Relaxed structures: Pb2Sn2SeTe3

In Pb2Sn2SeTe3, a fraction x of the Te atoms was replaced by S. Every composition used one cell of 16 atoms with 6 of these sites, and the atoms and the lattice relaxed.

Pb2Sn2SeTe2S (Pm), relaxed in PBEsol (VASP):
{"group": "Pm", "cell": {"a": 7.537, "b": 4.346, "c": 14.55, "beta": 99.92}, "sites": [["Pb", "1a", 0.1286, 0, 0.3764], ["Pb", "1a", 0.8537, 0, 0.6327], ["Pb", "1b", 0.3963, 0.5, 0.6237], ["Pb", "1b", 0.6243, 0.5, 0.3761], ["S", "1a", 0.0036, 0, 0.0011], ["S", "1a", 0.507, 0, 0.5157], ["Se", "1a", 0.2547, 0, 0.7634], ["Se", "1b", 0.7533, 0.5, 0.7623], ["Sn", "1a", 0.3438, 0, 0.1092], ["Sn", "1a", 0.6189, 0, 0.8671], ["Sn", "1b", 0.122, 0.5, 0.869], ["Sn", "1b", 0.8905, 0.5, 0.1027], ["Te", "1a", 0.7503, 0, 0.2451], ["Te", "1b", 0.0036, 0.5, 0.5117], ["Te", "1b", 0.249, 0.5, 0.2459], ["Te", "1b", 0.5005, 0.5, 0.9979]]}

Pb2Sn2SeS3 (Cm), relaxed in PBEsol (VASP):
{"group": "Cm", "cell": {"a": 7.184, "b": 4.153, "c": 13.77, "beta": 99.94}, "sites": [["Pb", "2a", 0.1229, 0, 0.3695], ["Pb", "2a", 0.3737, 0.5, 0.6217], ["S", "2a", 0.0016, 0, 0.0043], ["S", "2a", 0.2471, 0.5, 0.241], ["S", "2a", 0.4985, 0, 0.4944], ["Se", "2a", 0.2531, 0, 0.7579], ["Sn", "2a", 0.1285, 0.5, 0.887], ["Sn", "2a", 0.3746, 0, 0.1242]]}
